Relaxed structures: Cu2Se

In Cu2Se, every Cu atom was replaced by Li, Na or Ag. Each began in the structure of Cu2Se, and the atoms and the lattice relaxed within its symmetry.

Cu2Se (Fm-3m), unstable to distortion according to a learned potential, relaxed in LDA (VASP):
{"group": "Fm-3m", "cell": {"a": 5.665}, "sites": [["Cu", "8c", 0.25, 0.25, 0.25], ["Se", "4a", 0, 0, 0]]}

Cu2Se (Fm-3m), unstable to distortion according to a learned potential, relaxed in PW91 (SIESTA):
{"group": "Fm-3m", "cell": {"a": 5.883}, "sites": [["Cu", "8c", 0.25, 0.25, 0.25], ["Se", "4a", 0, 0, 0]]}

Li2Se (Fm-3m), relaxed in LDA (VASP):
{"group": "Fm-3m", "cell": {"a": 5.858}, "sites": [["Li", "8c", 0.25, 0.25, 0.25], ["Se", "4a", 0, 0, 0]]}

Li2Se (Fm-3m), relaxed in PW91 (SIESTA):
{"group": "Fm-3m", "cell": {"a": 6.048}, "sites": [["Li", "8c", 0.25, 0.25, 0.25], ["Se", "4a", 0, 0, 0]]}

Na2Se (Fm-3m), relaxed in LDA (VASP):
{"group": "Fm-3m", "cell": {"a": 6.655}, "sites": [["Na", "8c", 0.25, 0.25, 0.25], ["Se", "4a", 0, 0, 0]]}

Na2Se (Fm-3m), relaxed in PW91 (SIESTA):
{"group": "Fm-3m", "cell": {"a": 6.868}, "sites": [["Na", "8c", 0.25, 0.25, 0.25], ["Se", "4a", 0, 0, 0]]}

Ag2Se (Fm-3m), unstable to distortion according to a learned potential, relaxed in LDA (VASP):
{"group": "Fm-3m", "cell": {"a": 6.216}, "sites": [["Ag", "8c", 0.25, 0.25, 0.25], ["Se", "4a", 0, 0, 0]]}

Ag2Se (Fm-3m), unstable to distortion according to a learned potential, relaxed in PW91 (SIESTA):
{"group": "Fm-3m", "cell": {"a": 6.473}, "sites": [["Ag", "8c", 0.25, 0.25, 0.25], ["Se", "4a", 0, 0, 0]]}
